Relaxed structures: In3PAsSb

Biaxial strain was applied to In3PAsSb in the (001) plane. Positive strain is tensile. Indices refer to the conventional cell of the ordered crystal (Cm). The atoms and the rest of the lattice relaxed, so that the only stress is the imposed one.

In3PAsSb (Cm), relaxed in PBE (VASP):
{"group": "Cm", "cell": {"a": 14.655, "b": 4.429, "c": 12.504, "beta": 115.08}, "sites": [["As", "2a", 0.1664, 0.5, 0.8377], ["As", "2a", 0.3318, 0, 0.1537], ["In", "2a", 0.1598, 0, 0.9559], ["In", "2a", 0.1823, 0, 0.4764], ["In", "2a", 0.3333, 0.5, 0.7949], ["In", "2a", 0.3377, 0.5, 0.2773], ["In", "2a", 0.4932, 0, 0.1059], ["In", "2a", 0.4947, 0, 0.6404], ["P", "2a", 0.3355, 0, 0.6811], ["P", "2a", 0.4969, 0.5, 0.9928], ["Sb", "2a", 0.0006, 0, 0.5049], ["Sb", "2a", 0.1677, 0.5, 0.329]]}

In3PAsSb (Cm), relaxed in r2SCAN (VASP):
{"group": "Cm", "cell": {"a": 14.49, "b": 4.38, "c": 12.358, "beta": 115.07}, "sites": [["As", "2a", 0.168, 0.5, 0.8465], ["As", "2a", 0.3335, 0, 0.162], ["In", "2a", 0.0051, 0.5, 0.3593], ["In", "2a", 0.0067, 0.5, 0.894], ["In", "2a", 0.1621, 0, 0.7229], ["In", "2a", 0.1672, 0, 0.2051], ["In", "2a", 0.3179, 0.5, 0.524], ["In", "2a", 0.3399, 0.5, 0.0439], ["P", "2a", 0.0031, 0, 0.0073], ["P", "2a", 0.1647, 0.5, 0.3187], ["Sb", "2a", 0.3323, 0, 0.6713], ["Sb", "2a", 0.4995, 0.5, 0.495]]}

In3PAsSb (Cm), relaxed in PBEsol (CP2K):
{"group": "Cm", "cell": {"a": 14.527, "b": 4.392, "c": 12.386, "beta": 115.06}, "sites": [["As", "2a", 0.1682, 0.5, 0.8466], ["As", "2a", 0.3334, 0, 0.1622], ["In", "2a", 0.0055, 0.5, 0.3593], ["In", "2a", 0.007, 0.5, 0.8951], ["In", "2a", 0.1623, 0, 0.723], ["In", "2a", 0.1667, 0, 0.2052], ["In", "2a", 0.3171, 0.5, 0.5228], ["In", "2a", 0.3403, 0.5, 0.0441], ["P", "2a", 0.0031, 0, 0.0075], ["P", "2a", 0.1643, 0.5, 0.318], ["Sb", "2a", 0.3326, 0, 0.6712], ["Sb", "2a", 0.4995, 0.5, 0.495]]}

In3PAsSb (Cm), -1.2% biaxial strain in the (001) plane, relaxed in PBE (VASP):
{"group": "Cm", "cell": {"a": 14.479, "b": 4.376, "c": 12.622, "beta": 114.95}, "sites": [["As", "2a", 0.1686, 0.5, 0.8462], ["As", "2a", 0.3336, 0, 0.1623], ["In", "2a", 0.0044, 0.5, 0.3592], ["In", "2a", 0.0065, 0.5, 0.894], ["In", "2a", 0.162, 0, 0.7222], ["In", "2a", 0.1663, 0, 0.2052], ["In", "2a", 0.3171, 0.5, 0.5233], ["In", "2a", 0.3397, 0.5, 0.0437], ["P", "2a", 0.0036, 0, 0.0076], ["P", "2a", 0.1648, 0.5, 0.3193], ["Sb", "2a", 0.0002, 0, 0.4957], ["Sb", "2a", 0.3332, 0, 0.6712]]}

In3PAsSb (Cm), -1.2% biaxial strain in the (001) plane, relaxed in PBEsol (CP2K):
{"group": "Cm", "cell": {"a": 14.353, "b": 4.34, "c": 12.513, "beta": 114.92}, "sites": [["As", "2a", 0.1666, 0.5, 0.8378], ["As", "2a", 0.3312, 0, 0.1535], ["In", "2a", 0.1601, 0, 0.9563], ["In", "2a", 0.1837, 0, 0.4776], ["In", "2a", 0.3338, 0.5, 0.7948], ["In", "2a", 0.3378, 0.5, 0.2775], ["In", "2a", 0.4932, 0, 0.1051], ["In", "2a", 0.4957, 0, 0.641], ["P", "2a", 0.3355, 0, 0.6815], ["P", "2a", 0.4963, 0.5, 0.9922], ["Sb", "2a", 0.1663, 0.5, 0.3286], ["Sb", "2a", 0.4998, 0.5, 0.5042]]}

In3PAsSb (Cm), -2.4% biaxial strain in the (001) plane, relaxed in PBE (VASP):
{"group": "Cm", "cell": {"a": 14.303, "b": 4.323, "c": 12.74, "beta": 114.8}, "sites": [["As", "2a", 0.1664, 0.5, 0.8375], ["As", "2a", 0.3308, 0, 0.1537], ["In", "2a", 0.1608, 0, 0.9566], ["In", "2a", 0.1836, 0, 0.4772], ["In", "2a", 0.3343, 0.5, 0.7948], ["In", "2a", 0.3382, 0.5, 0.2782], ["In", "2a", 0.4939, 0, 0.1062], ["In", "2a", 0.4966, 0, 0.6411], ["P", "2a", 0.3349, 0, 0.6803], ["P", "2a", 0.4959, 0.5, 0.9921], ["Sb", "2a", 0.1658, 0.5, 0.3286], ["Sb", "2a", 0.4989, 0.5, 0.5036]]}

In3PAsSb (Cm), -2.4% biaxial strain in the (001) plane, relaxed in PBEsol (CP2K):
{"group": "Cm", "cell": {"a": 14.179, "b": 4.287, "c": 12.641, "beta": 114.78}, "sites": [["As", "2a", 0.1694, 0.5, 0.8465], ["As", "2a", 0.3334, 0, 0.1623], ["In", "2a", 0.0032, 0.5, 0.3585], ["In", "2a", 0.0067, 0.5, 0.8947], ["In", "2a", 0.1618, 0, 0.722], ["In", "2a", 0.1655, 0, 0.2052], ["In", "2a", 0.3156, 0.5, 0.5221], ["In", "2a", 0.3393, 0.5, 0.0433], ["P", "2a", 0.0043, 0, 0.0081], ["P", "2a", 0.1648, 0.5, 0.3191], ["Sb", "2a", 0.0011, 0, 0.4965], ["Sb", "2a", 0.3349, 0, 0.6717]]}

In3PAsSb (Cm), -3.6% biaxial strain in the (001) plane, relaxed in PBE (VASP):
{"group": "Cm", "cell": {"a": 14.128, "b": 4.27, "c": 12.863, "beta": 114.65}, "sites": [["As", "2a", 0.1663, 0.5, 0.8374], ["As", "2a", 0.3303, 0, 0.1538], ["In", "2a", 0.1614, 0, 0.9571], ["In", "2a", 0.1843, 0, 0.4776], ["In", "2a", 0.3348, 0.5, 0.7948], ["In", "2a", 0.3385, 0.5, 0.2787], ["In", "2a", 0.4942, 0, 0.1062], ["In", "2a", 0.4976, 0, 0.6416], ["P", "2a", 0.3346, 0, 0.6798], ["P", "2a", 0.4953, 0.5, 0.9917], ["Sb", "2a", 0.1646, 0.5, 0.3283], ["Sb", "2a", 0.498, 0.5, 0.503]]}

In3PAsSb (Cm), -3.6% biaxial strain in the (001) plane, relaxed in r2SCAN (VASP):
{"group": "Cm", "cell": {"a": 13.969, "b": 4.222, "c": 12.725, "beta": 114.65}, "sites": [["As", "2a", 0.1699, 0.5, 0.8463], ["As", "2a", 0.3337, 0, 0.1624], ["In", "2a", 0.002, 0.5, 0.3583], ["In", "2a", 0.0059, 0.5, 0.8934], ["In", "2a", 0.1613, 0, 0.7214], ["In", "2a", 0.1654, 0, 0.2051], ["In", "2a", 0.3155, 0.5, 0.5227], ["In", "2a", 0.3384, 0.5, 0.0428], ["P", "2a", 0.0048, 0, 0.0082], ["P", "2a", 0.1655, 0.5, 0.3201], ["Sb", "2a", 0.0019, 0, 0.497], ["Sb", "2a", 0.3355, 0, 0.672]]}

In3PAsSb (Cm), -3.6% biaxial strain in the (001) plane, relaxed in PBEsol (CP2K):
{"group": "Cm", "cell": {"a": 14.005, "b": 4.234, "c": 12.77, "beta": 114.61}, "sites": [["As", "2a", 0.1701, 0.5, 0.8464], ["As", "2a", 0.3334, 0, 0.1624], ["In", "2a", 0.002, 0.5, 0.358], ["In", "2a", 0.0063, 0.5, 0.8945], ["In", "2a", 0.1616, 0, 0.7215], ["In", "2a", 0.1648, 0, 0.2052], ["In", "2a", 0.3148, 0.5, 0.5216], ["In", "2a", 0.3386, 0.5, 0.0429], ["P", "2a", 0.005, 0, 0.0085], ["P", "2a", 0.1652, 0.5, 0.3196], ["Sb", "2a", 0.0021, 0, 0.4972], ["Sb", "2a", 0.3361, 0, 0.672]]}

In3PAsSb (Cm), -3.6% biaxial strain in the (001) plane, other dimensions held, relaxed in PBE (VASP):
{"group": "Cm", "cell": {"a": 14.127, "b": 4.27, "c": 12.424, "beta": 114.28}, "sites": [["As", "2a", 0.166, 0.5, 0.8371], ["As", "2a", 0.3304, 0, 0.1529], ["In", "2a", 0.1605, 0, 0.9568], ["In", "2a", 0.1847, 0, 0.4778], ["In", "2a", 0.3342, 0.5, 0.7955], ["In", "2a", 0.3387, 0.5, 0.2781], ["In", "2a", 0.4941, 0, 0.1064], ["In", "2a", 0.4964, 0, 0.6413], ["P", "2a", 0.3348, 0, 0.6811], ["P", "2a", 0.4956, 0.5, 0.9921], ["Sb", "2a", 0.1654, 0.5, 0.3279], ["Sb", "2a", 0.4991, 0.5, 0.5029]]}

In3PAsSb (Cm), -3.6% biaxial strain in the (001) plane, other dimensions held, relaxed in PBEsol (CP2K):
{"group": "Cm", "cell": {"a": 14.005, "b": 4.234, "c": 12.308, "beta": 114.26}, "sites": [["As", "2a", 0.1699, 0.5, 0.8474], ["As", "2a", 0.3338, 0, 0.1629], ["In", "2a", 0.0036, 0.5, 0.3585], ["In", "2a", 0.0064, 0.5, 0.8945], ["In", "2a", 0.1614, 0, 0.7221], ["In", "2a", 0.1655, 0, 0.2043], ["In", "2a", 0.3144, 0.5, 0.5213], ["In", "2a", 0.3396, 0.5, 0.0434], ["P", "2a", 0.0044, 0, 0.008], ["P", "2a", 0.1649, 0.5, 0.3181], ["Sb", "2a", 0.0009, 0, 0.4972], ["Sb", "2a", 0.3352, 0, 0.6724]]}
